Relaxed structures: MoPd2

In MoPd2, every Pd atom was replaced by Ni, Rh or Ir. Each began in the structure of MoPd2, and the atoms and the lattice relaxed within its symmetry.

MoPd2 (Cmcm), relaxed in optB88-vdW (VASP):
{"group": "Cmcm", "cell": {"a": 8.323, "b": 4.858, "c": 4.492}, "sites": [["Mo", "4c", 0, 0.169, 0.25], ["Pd", "8g", 0.1664, 0.3304, 0.75]]}

MoNi2 (Cmcm), relaxed in optB88-vdW (VASP):
{"group": "Cmcm", "cell": {"a": 7.749, "b": 4.52, "c": 4.216}, "sites": [["Mo", "4c", 0, 0.1892, 0.25], ["Ni", "8g", 0.1717, 0.3299, 0.75]]}

MoRh2 (Cmcm), relaxed in PBEsol (our DFT code):
{"group": "Cmcm", "cell": {"a": 8.168, "b": 4.774, "c": 4.301}, "sites": [["Mo", "4c", 0, 0.1726, 0.25], ["Rh", "8g", 0.1692, 0.3365, 0.75]]}

MoRh2 (Cmcm), relaxed in optB88-vdW (VASP):
{"group": "Cmcm", "cell": {"a": 8.265, "b": 4.832, "c": 4.35}, "sites": [["Mo", "4c", 0, 0.1721, 0.25], ["Rh", "8g", 0.1691, 0.3363, 0.75]]}

MoIr2 (Cmcm), relaxed in r2SCAN (our DFT code):
{"group": "Cmcm", "cell": {"a": 8.289, "b": 4.839, "c": 4.35}, "sites": [["Ir", "8g", 0.1695, 0.3378, 0.75], ["Mo", "4c", 0, 0.1699, 0.25]]}

MoIr2 (Cmcm), relaxed in PBEsol (our DFT code):
{"group": "Cmcm", "cell": {"a": 8.255, "b": 4.812, "c": 4.335}, "sites": [["Ir", "8g", 0.169, 0.3371, 0.75], ["Mo", "4c", 0, 0.1699, 0.25]]}

MoIr2 (Cmcm), relaxed in optB88-vdW (VASP):
{"group": "Cmcm", "cell": {"a": 8.36, "b": 4.876, "c": 4.388}, "sites": [["Ir", "8g", 0.1688, 0.3368, 0.75], ["Mo", "4c", 0, 0.1694, 0.25]]}

MoRh2 (Cmcm), held on the lattice of MoPd2, relaxed in r2SCAN (our DFT code):
{"group": "Cmcm", "cell": {"a": 8.262, "b": 4.831, "c": 4.461}, "sites": [["Mo", "4c", 0, 0.173, 0.25], ["Rh", "8g", 0.1699, 0.3369, 0.75]]}

MoRh2 (Cmcm), held on the lattice of MoPd2, relaxed in PBEsol (our DFT code):
{"group": "Cmcm", "cell": {"a": 8.211, "b": 4.791, "c": 4.44}, "sites": [["Mo", "4c", 0, 0.1738, 0.25], ["Rh", "8g", 0.1693, 0.3359, 0.75]]}

MoRh2 (Cmcm), held on the lattice of MoPd2, relaxed in optB88-vdW (VASP):
{"group": "Cmcm", "cell": {"a": 8.323, "b": 4.858, "c": 4.492}, "sites": [["Mo", "4c", 0, 0.1734, 0.25], ["Rh", "8g", 0.1692, 0.3356, 0.75]]}
